Relaxed structures: PdAu

The Pd and Au atoms of PdAu were arranged in different patterns on the sites that they share. All patterns used one cell of 8 atoms, and the atoms and the lattice relaxed.

PdAu (P4/nmm), relaxed in r2SCAN (VASP):
{"group": "P4/nmm", "origin": 2, "cell": {"a": 2.84, "c": 8.06}, "sites": [["Au", "2c", 0.25, 0.25, 0.867], ["Pd", "2c", 0.25, 0.25, 0.3815]]}

PdAu (Imm2), relaxed in r2SCAN (VASP):
{"group": "Imm2", "cell": {"a": 4.015, "b": 4.024, "c": 16.067}, "sites": [["Au", "2a", 0, 0, 0.7554], ["Au", "2b", 0, 0.5, 0.1261], ["Au", "2b", 0, 0.5, 0.6267], ["Au", "2b", 0, 0.5, 0.8803], ["Pd", "2a", 0, 0, 0.0016], ["Pd", "2a", 0, 0, 0.2545], ["Pd", "2a", 0, 0, 0.5019], ["Pd", "2b", 0, 0.5, 0.3796]]}

PdAu (Imm2), relaxed in PBE (VASP):
{"group": "Imm2", "cell": {"a": 4.043, "b": 4.053, "c": 16.177}, "sites": [["Au", "2a", 0, 0, 0.1262], ["Au", "2a", 0, 0, 0.6267], ["Au", "2a", 0, 0, 0.8802], ["Au", "2b", 0, 0.5, 0.7554], ["Pd", "2a", 0, 0, 0.3797], ["Pd", "2b", 0, 0.5, 0.0016], ["Pd", "2b", 0, 0.5, 0.2546], ["Pd", "2b", 0, 0.5, 0.5018]]}

PdAu (I4/mmm), relaxed in r2SCAN (VASP):
{"group": "I4/mmm", "cell": {"a": 4.006, "c": 16.199}, "sites": [["Au", "4c", 0, 0.5, 0], ["Au", "4e", 0, 0, 0.129], ["Pd", "4d", 0, 0.5, 0.25], ["Pd", "4e", 0, 0, 0.3725]]}

PdAu (I4/mmm), relaxed in PBE (VASP):
{"group": "I4/mmm", "cell": {"a": 4.036, "c": 16.288}, "sites": [["Au", "4c", 0, 0.5, 0], ["Au", "4e", 0, 0, 0.129], ["Pd", "4d", 0, 0.5, 0.25], ["Pd", "4e", 0, 0, 0.3724]]}
